Ti2PBr (P-6m2)

The starting structure is that of TiS (P6_3/mmc), with S replaced by equal parts of P and Br in one ordered arrangement.

Structure relaxed by PBE in the program Quantum ESPRESSO. Relaxed separately: the machine-learned potential SevenNet-l3i5.

Computing times, on virtual CPUs of a shared server
Method | k-points | One run
PBE (Quantum ESPRESSO) | 13×13×5 | 86 s on 2 CPUs
SevenNet-l3i5 | n/a | under 1 s on 1 CPU
One run is the wall time to compute the 4-atom cell from scratch, at fixed geometry with those k-points, plus any analysis of its bands, orbitals and charges, which differs between methods.

The density of states is a broadened average over interpolated bands, and can be 20% or more from the value at the Fermi level itself. The formation energy's elemental references include the Br2 molecule and orthorhombic P. The Fermi velocity is from interpolated bands, which at times puts it 10 to 20% too low.

The crystal is hexagonal (P-6m2). Its primitive cell in POSCAR format:
Ti2PBr
1.0
3.3493 0 0
-1.6746 2.9006 0
0 0 7.0474
P Ti Br
1 2 1
Direct
0.3333 0.6667 0.5
0.6667 0.3333 0.7171
0.6667 0.3333 0.2829
0 0 0

At 0 K, PBE finds no imaginary vibration at the zone centre.

Property | PBE | SevenNet-l3i5
Formation energy (eV/atom) | −0.838 | −0.915
Volume per atom (Å³) | 17.12 | 16.43
Bulk modulus (GPa) | n/a | 109
Density of states at E_F (states/eV per atom) | 0.63 | n/a
Shear modulus (GPa) | n/a | 78
Debye temperature from elasticity (K) | n/a | 499
Highest phonon at Γ (cm⁻¹) | 364 | 458
Mean Fermi velocity (10⁵ m/s) | 2.2 | n/a

It has no band gap in PBE, and the states at the Fermi level are mainly Ti d.